Relaxed structures: Ru2B3

In Ru2B3, one B atom in 24 (6-fold site) was replaced by Al or Ga. All runs used one cell of 40 atoms, in which the atoms and the lattice relaxed.

Ru2B3 (P63/mmc), relaxed in r2SCAN+D3(BJ):
{"group": "P6_3/mmc", "cell": {"a": 2.898, "c": 12.733}, "sites": [["B", "2c", "1/3", "2/3", 0.25], ["B", "4f", "1/3", "2/3", 0.0307], ["Ru", "4f", "1/3", "2/3", 0.64]]}

Al substituting for B (6-fold site) in Ru2B3 (P63/mmc), 1 in 24, relaxed in r2SCAN:
{"group": "P-6m2", "cell": {"a": 5.86, "c": 12.887}, "sites": [["Al", "1a", 0, 0, 0], ["B", "1f", "2/3", "1/3", 0.5], ["B", "2g", 0, 0, 0.2192], ["B", "2i", "2/3", "1/3", 0.2829], ["B", "3j", 0.0014, 0.5007, 0], ["B", "3k", 0.1666, 0.3333, 0.5], ["B", "6n", 0.1664, 0.3328, 0.2842], ["B", "6n", 0.5013, 0.0025, 0.2238], ["Ru", "2g", 0, 0, 0.3906], ["Ru", "2i", "2/3", "1/3", 0.1117], ["Ru", "6n", 0.1746, 0.3493, 0.1166], ["Ru", "6n", 0.5001, 0.0001, 0.3915]]}

Al substituting for B (6-fold site) in Ru2B3 (P63/mmc), 1 in 24, relaxed in PBEsol:
{"group": "P-6m2", "cell": {"a": 5.828, "c": 12.869}, "sites": [["Al", "1a", 0, 0, 0], ["B", "1f", "2/3", "1/3", 0.5], ["B", "2g", 0, 0, 0.2193], ["B", "2i", "2/3", "1/3", 0.2831], ["B", "3j", 0.0018, 0.5009, 0], ["B", "3k", 0.1666, 0.3332, 0.5], ["B", "6n", 0.1664, 0.3328, 0.2844], ["B", "6n", 0.5013, 0.0027, 0.2238], ["Ru", "2g", 0, 0, 0.3908], ["Ru", "2i", "2/3", "1/3", 0.1117], ["Ru", "6n", 0.1746, 0.3493, 0.1167], ["Ru", "6n", 0.5001, 0.0001, 0.3916]]}

Al substituting for B (6-fold site) in Ru2B3 (P63/mmc), 1 in 24, relaxed in r2SCAN+D3(BJ):
{"group": "P-6m2", "cell": {"a": 5.836, "c": 12.858}, "sites": [["Al", "1a", 0, 0, 0], ["B", "1f", "2/3", "1/3", 0.5], ["B", "2g", 0, 0, 0.2192], ["B", "2i", "2/3", "1/3", 0.2829], ["B", "3j", 0.0014, 0.5007, 0], ["B", "3k", 0.1666, 0.3333, 0.5], ["B", "6n", 0.1664, 0.3328, 0.2841], ["B", "6n", 0.5013, 0.0026, 0.2238], ["Ru", "2g", 0, 0, 0.3907], ["Ru", "2i", "2/3", "1/3", 0.1116], ["Ru", "6n", 0.1746, 0.3491, 0.1165], ["Ru", "6n", 0.5001, 0.0001, 0.3915]]}

Al substituting for B (6-fold site) in Ru2B3 (P63/mmc), 1 in 24, relaxed in HSE06:
{"group": "P-6m2", "cell": {"a": 5.821, "c": 12.83}, "sites": [["Al", "1a", 0, 0, 0], ["B", "1f", "2/3", "1/3", 0.5], ["B", "2g", 0, 0, 0.2184], ["B", "2i", "2/3", "1/3", 0.2839], ["B", "3j", 0.0016, 0.5008, 0], ["B", "3k", 0.1666, 0.3333, 0.5], ["B", "6n", 0.1664, 0.3329, 0.285], ["B", "6n", 0.5014, 0.0029, 0.223], ["Ru", "2g", 0, 0, 0.3906], ["Ru", "2i", "2/3", "1/3", 0.1118], ["Ru", "6n", 0.1745, 0.349, 0.1167], ["Ru", "6n", 0.5001, 0.0002, 0.3914]]}

Ga substituting for B (6-fold site) in Ru2B3 (P63/mmc), 1 in 24, relaxed in r2SCAN:
{"group": "P-6m2", "cell": {"a": 5.865, "c": 12.899}, "sites": [["B", "1f", "2/3", "1/3", 0.5], ["B", "2g", 0, 0, 0.2203], ["B", "2i", "2/3", "1/3", 0.2831], ["B", "3j", 0.002, 0.501, 0], ["B", "3k", 0.1667, 0.3333, 0.5], ["B", "6n", 0.1665, 0.333, 0.2846], ["B", "6n", 0.501, 0.0019, 0.224], ["Ga", "1a", 0, 0, 0], ["Ru", "2g", 0, 0, 0.3909], ["Ru", "2i", "2/3", "1/3", 0.1119], ["Ru", "6n", 0.1747, 0.3493, 0.1174], ["Ru", "6n", 0.5001, 0.0002, 0.3915]]}

Ga substituting for B (6-fold site) in Ru2B3 (P63/mmc), 1 in 24, relaxed in PBEsol:
{"group": "P-6m2", "cell": {"a": 5.832, "c": 12.88}, "sites": [["B", "1f", "2/3", "1/3", 0.5], ["B", "2g", 0, 0, 0.2204], ["B", "2i", "2/3", "1/3", 0.2833], ["B", "3j", 0.0024, 0.5012, 0], ["B", "3k", 0.1666, 0.3332, 0.5], ["B", "6n", 0.1665, 0.333, 0.2848], ["B", "6n", 0.5011, 0.0022, 0.224], ["Ga", "1a", 0, 0, 0], ["Ru", "2g", 0, 0, 0.3911], ["Ru", "2i", "2/3", "1/3", 0.1118], ["Ru", "6n", 0.1747, 0.3494, 0.1175], ["Ru", "6n", 0.5001, 0.0002, 0.3917]]}

Ga substituting for B (6-fold site) in Ru2B3 (P63/mmc), 1 in 24, relaxed in r2SCAN+D3(BJ):
{"group": "P-6m2", "cell": {"a": 5.841, "c": 12.87}, "sites": [["B", "1f", "2/3", "1/3", 0.5], ["B", "2g", 0, 0, 0.2203], ["B", "2i", "2/3", "1/3", 0.2831], ["B", "3j", 0.002, 0.501, 0], ["B", "3k", 0.1666, 0.3333, 0.5], ["B", "6n", 0.1665, 0.3329, 0.2846], ["B", "6n", 0.501, 0.002, 0.224], ["Ga", "1a", 0, 0, 0], ["Ru", "2g", 0, 0, 0.3909], ["Ru", "2i", "2/3", "1/3", 0.1118], ["Ru", "6n", 0.1746, 0.3493, 0.1173], ["Ru", "6n", 0.5001, 0.0002, 0.3916]]}

Ga substituting for B (6-fold site) in Ru2B3 (P63/mmc), 1 in 24, relaxed in HSE06:
{"group": "P-6m2", "cell": {"a": 5.826, "c": 12.845}, "sites": [["B", "1f", "2/3", "1/3", 0.5], ["B", "2g", 0, 0, 0.2196], ["B", "2i", "2/3", "1/3", 0.2841], ["B", "3j", 0.0021, 0.5011, 0], ["B", "3k", 0.1666, 0.3333, 0.5], ["B", "6n", 0.1665, 0.333, 0.2855], ["B", "6n", 0.5011, 0.0022, 0.2233], ["Ga", "1a", 0, 0, 0], ["Ru", "2g", 0, 0, 0.3909], ["Ru", "2i", "2/3", "1/3", 0.112], ["Ru", "6n", 0.1746, 0.3493, 0.1176], ["Ru", "6n", 0.5001, 0.0003, 0.3915]]}
